Relaxed structures: NbPd2Al

One point defect at a time was put into NbPd2Al: Nb-on-Al antisite; Nb-on-Pd antisite. The perfect cell has 32 atoms. Its lattice was held, and the atoms relaxed.

A neutral Nb-on-Al antisite in NbPd2Al (P4/mmm), 32-atom cell, relaxed in r2SCAN:
{"group": "I4/mmm", "cell": {"a": 8.098, "c": 14.72}, "sites": [["Al", "2b", 0, 0, 0.5], ["Al", "4c", 0, 0.5, 0], ["Al", "8h", 0.2492, 0.2492, 0.5], ["Nb", "2a", 0, 0, 0], ["Nb", "4d", 0, 0.5, 0.25], ["Nb", "4e", 0, 0, 0.2536], ["Nb", "8f", 0.25, 0.25, 0.25], ["Pd", "16n", 0, 0.2512, 0.1142], ["Pd", "16n", 0, 0.2514, 0.3915]]}

A neutral Nb-on-Al antisite in NbPd2Al (P4/mmm), 32-atom cell, relaxed in PBEsol:
{"group": "I4/mmm", "cell": {"a": 8.055, "c": 14.637}, "sites": [["Al", "2b", 0, 0, 0.5], ["Al", "4c", 0, 0.5, 0], ["Al", "8h", 0.2499, 0.2499, 0], ["Nb", "2a", 0, 0, 0], ["Nb", "4d", 0, 0.5, 0.25], ["Nb", "4e", 0, 0, 0.2538], ["Nb", "8f", 0.25, 0.25, 0.25], ["Pd", "16n", 0, 0.2507, 0.1155], ["Pd", "16n", 0, 0.2516, 0.3907]]}

A neutral Nb-on-Pd antisite in NbPd2Al (P4/mmm), 32-atom cell, relaxed in r2SCAN:
{"group": "I4mm", "cell": {"a": 8.098, "c": 14.72}, "sites": [["Al", "8d", 0, 0.2502, 0.7512], ["Al", "8d", 0, 0.2512, 0.2502], ["Nb", "2a", 0, 0, 0.1263], ["Nb", "8d", 0, 0.2455, 0.5014], ["Nb", "8d", 0, 0.2526, 0.9986], ["Pd", "2a", 0, 0, 0.358], ["Pd", "2a", 0, 0, 0.6414], ["Pd", "2a", 0, 0, 0.8602], ["Pd", "4b", 0, 0.5, 0.1396], ["Pd", "4b", 0, 0.5, 0.3604], ["Pd", "8c", 0.2453, 0.2453, 0.6419], ["Pd", "8c", 0.2487, 0.2487, 0.3602]]}

A neutral Nb-on-Pd antisite in NbPd2Al (P4/mmm), 32-atom cell, relaxed in PBEsol:
{"group": "I4mm", "cell": {"a": 8.055, "c": 14.637}, "sites": [["Al", "8d", 0, 0.2501, 0.7512], ["Al", "8d", 0, 0.2508, 0.2502], ["Nb", "2a", 0, 0, 0.1261], ["Nb", "8d", 0, 0.2458, 0.5011], ["Nb", "8d", 0, 0.2531, 0.9989], ["Pd", "2a", 0, 0, 0.359], ["Pd", "2a", 0, 0, 0.6402], ["Pd", "2a", 0, 0, 0.8619], ["Pd", "4b", 0, 0.5, 0.1387], ["Pd", "4b", 0, 0.5, 0.3612], ["Pd", "8c", 0.2454, 0.2454, 0.6405], ["Pd", "8c", 0.249, 0.249, 0.3614]]}
